HfZr3Ti3Ga (P3m1)

HfZr3Ti3Ga was built from HfZr6In (P-6m2) by making a 2 + 2 superlattice of Zr and Ti (0001) planes, then replacing In by Ga.

Method
VASP relaxed the cell in r2SCAN, with PBE PAW potentials (Ti_sv, Ga_d, Zr_sv, Hf_pv), a 450 eV cutoff, Gaussian smearing of 0.1 eV. A copy was also relaxed with PBEsol (GPAW), the machine-learned potential PET-MAD-S 1.6 and SOGGA (VASP).

Computing times, on virtual CPUs of a shared Intel Xeon server
Method | k-points | One run
r2SCAN (VASP) | 6×6×3 | not given
PBEsol (GPAW) | 6×6×3 | 4.6 min on 8 CPUs
SOGGA (VASP) | 6×6×3 | not given
PET-MAD-S 1.6 | n/a | under 1 s on 1 CPU
One run is the wall time to compute the 16-atom cell from scratch, at fixed geometry with those k-points, plus any analysis of its bands, orbitals and charges, which differs between methods.

SOGGA is a GGA for solids, which keeps the gradient expansion to second order. The density of states is a broadened average over interpolated bands, and can be 20% or more from the value at the Fermi level itself.

Structure
The crystal is trigonal (P3m1). Its primitive cell in POSCAR format:
HfZr3Ti3Ga
1.0
6.1228 0 0
-3.0614 5.3025 0
0 0 9.7646
Ti Zr Ga Hf
6 6 2 2
Direct
0.4947 0.9893 0.0089
0.4947 0.5053 0.0089
0.0107 0.5053 0.0089
0.8343 0.6685 0.2416
0.8343 0.1657 0.2416
0.3315 0.1657 0.2416
0.4963 0.9926 0.4916
0.4963 0.5037 0.4916
0.0074 0.5037 0.4916
0.8347 0.6694 0.7586
0.8347 0.1653 0.7586
0.3306 0.1653 0.7586
0.3333 0.6667 0.2393
0.3333 0.6667 0.7611
0 0 0.0099
0 0 0.4876

Stability
At 0 K, PET-MAD-S 1.6 finds almost no stiffness against one strain.

Properties
Property | Method and value
Formation energy (eV/atom) | r2SCAN gives −0.063, PBEsol gives −0.077, PET-MAD-S 1.6 gives −0.081, SOGGA gives −0.080
Volume per atom (Å³) | r2SCAN gives 19.81, PBEsol gives 19.11, PET-MAD-S 1.6 gives 19.93, SOGGA gives 19.02
Density of states within 0.4 eV of E_F (states/eV per atom) | r2SCAN gives 0.96, PBEsol gives 1.06, SOGGA gives 1.05

It has no band gap in r2SCAN, and the states at the Fermi level are mainly Ti d and Zr d.